PbTe3 (P4/mmm)

PbTe3 was built from SnTe3 (P4/mmm) by replacing Sn by Pb.

How was it computed?
r2SCAN: meta-GGA DFT (VASP), gave the structure
HSE06: hybrid DFT (VASP), at the r2SCAN geometry
PBEsol: plane-wave DFT (VASP), relaxed for itself
PET-OMAD-S: machine-learned potential, relaxed for itself

Computing times, on virtual CPUs of a shared Intel Xeon server
Method | k-points | One run
r2SCAN (VASP) | 8×8×6 | not given
r2SCAN (GPAW) | 8×8×6 | 1.7 min on 4 CPUs
PBEsol (VASP) | 8×8×6 | not given
MS-PBEl (VASP) | 8×8×6 | not given
SCAN (VASP) | 8×8×6 | not given
HSE06 (VASP) | 8×8×6 | not given
PET-OMAD-S | n/a | under 1 s on 1 CPU
One run is the wall time to compute the 4-atom cell from scratch, at fixed geometry with those k-points, plus any analysis of its bands, orbitals and charges, which differs between methods. HSE06 (VASP) takes its exact exchange from every second k-point along each axis.

A machine-learned potential finds that this structure, once disturbed, distorts and gains at least 5 meV per atom. The Fermi velocity is from interpolated bands, which at times puts it 10 to 20% too low. HSE06 tends to make a metal's bands too wide and its moments too large, so a GGA is often nearer to measurement. The density of states is a broadened average over interpolated bands, and can be 20% or more from the value at the Fermi level itself. A review of the runs doubts the density of states and mean Fermi velocity, as the k-mesh, or the interpolation on it, may be too coarse.

Where are the atoms?
The crystal is tetragonal (P4/mmm). Its primitive cell in extended XYZ format, in Å:
4
Lattice="4.5372 0 0 0 4.5372 0 0 0 6.5546" pbc="T T T"
Pb 0 0 0
Te 0 0 3.277
Te 2.269 2.269 0
Te 2.269 2.269 3.277

What does the calculation predict?
Property | r2SCAN | HSE06 | PBEsol | PET-OMAD-S
Formation energy (eV/atom) | −0.178 | n/a | −0.144 | −0.167
Volume per atom (Å³) | 33.73 | n/a | 32.39 | 32.24
Bulk modulus (GPa) | n/a | n/a | 50 | 47
Density of states at E_F (states/eV per atom) | 0.40 | 0.32 | 0.43 | n/a
Shear modulus (GPa) | n/a | n/a | 15 | 12
Highest phonon at Γ (cm⁻¹) | n/a | n/a | 137 | 128
Mean Fermi velocity (10⁵ m/s) | 11.3 | 14.2 | 10.8 | n/a

It has no band gap in r2SCAN, and the states at the Fermi level are mainly Te p. It has none in HSE06 either.

What is known of its stability?
At 0 K, PBEsol finds no imaginary vibration at the zone centre.